Relaxed structures: MnGeO3

In MnGeO3, every Ge atom was replaced by Si, Ti, Zr or Sn. Each began in the structure of MnGeO3, and the atoms and the lattice relaxed within its symmetry.

MnSiO3 (R-3), spin-polarized, relaxed in PBEsol (VASP):
{"group": "R-3", "cell": {"a": 4.77, "c": 14.323}, "sites": [["Mn", "6c", 0, 0, 0.3625], ["O", "18f", 0.0075, 0.3825, 0.4302], ["Si", "6c", 0, 0, 0.1609]]}

MnZrO3 (R-3), spin-polarized, relaxed in r2SCAN (VASP):
{"group": "R-3", "cell": {"a": 5.43, "c": 14.39}, "sites": [["Mn", "6c", 0, 0, 0.3594], ["O", "18f", 0.0124, 0.7066, 0.753], ["Zr", "6c", 0, 0, 0.1446]]}

MnSiO3 (R-3), held on the lattice of MnGeO3, spin-polarized, relaxed in r2SCAN (VASP):
{"group": "R-3", "cell": {"a": 5.017, "c": 14.368}, "sites": [["Mn", "6c", 0, 0, 0.3694], ["O", "18f", 0.0086, 0.3888, 0.4308], ["Si", "6c", 0, 0, 0.1608]]}

MnSiO3 (R-3), held on the lattice of MnGeO3, spin-polarized, relaxed in PBEsol (VASP):
{"group": "R-3", "cell": {"a": 5.01, "c": 14.316}, "sites": [["Mn", "6c", 0, 0, 0.3694], ["O", "18f", 0.0088, 0.3867, 0.4304], ["Si", "6c", 0, 0, 0.161]]}
